Relaxed structures: BN

In BN, a fraction x of the B atoms was replaced by Al. Every composition used one cell of 12 atoms with 6 of these sites, and the atoms and the lattice relaxed.

AlB2N3 (Amm2), unstable to distortion according to a learned potential, relaxed in r2SCAN+rVV10 (VASP):
{"group": "Amm2", "cell": {"a": 6.26, "b": 8.116, "c": 4.679}, "sites": [["Al", "2a", 0, 0, 0.9687], ["Al", "2b", 0.5, 0, 0.3626], ["B", "4d", 0, 0.1681, 0.4725], ["B", "4e", 0.5, 0.1674, 0.8618], ["N", "2a", 0, 0, 0.3522], ["N", "2b", 0.5, 0, 0.7441], ["N", "4d", 0, 0.1907, 0.7812], ["N", "4e", 0.5, 0.1901, 0.1707]]}

AlB2N3 (Amm2), unstable to distortion according to a learned potential, relaxed in rev-vdW-DF2 (VASP):
{"group": "Amm2", "cell": {"a": 6.256, "b": 8.152, "c": 4.699}, "sites": [["Al", "2a", 0, 0, 0.9675], ["Al", "2b", 0.5, 0, 0.3636], ["B", "4d", 0, 0.1681, 0.4714], ["B", "4e", 0.5, 0.1674, 0.8629], ["N", "2a", 0, 0, 0.352], ["N", "2b", 0.5, 0, 0.7461], ["N", "4d", 0, 0.1911, 0.7797], ["N", "4e", 0.5, 0.1906, 0.1714]]}

AlBN2 (Amm2), unstable to distortion according to a learned potential, relaxed in r2SCAN+rVV10 (VASP):
{"group": "Amm2", "cell": {"a": 6.174, "b": 8.439, "c": 4.88}, "sites": [["Al", "2b", 0.5, 0, 0.6446], ["Al", "4d", 0, 0.168, 0.8551], ["B", "2a", 0, 0, 0.3502], ["B", "4e", 0.5, 0.1663, 0.1472], ["N", "2a", 0, 0, 0.6452], ["N", "2b", 0.5, 0, 0.0268], ["N", "4d", 0, 0.1457, 0.2072], ["N", "4e", 0.5, 0.1915, 0.4571]]}

AlBN2 (Amm2), unstable to distortion according to a learned potential, relaxed in rev-vdW-DF2 (VASP):
{"group": "Amm2", "cell": {"a": 6.154, "b": 8.48, "c": 4.905}, "sites": [["Al", "2b", 0.5, 0, 0.0227], ["Al", "4d", 0, 0.168, 0.8108], ["B", "2a", 0, 0, 0.3158], ["B", "4e", 0.5, 0.1664, 0.5202], ["N", "2a", 0, 0, 0.0215], ["N", "2b", 0.5, 0, 0.6394], ["N", "4d", 0, 0.1453, 0.4584], ["N", "4e", 0.5, 0.192, 0.2109]]}
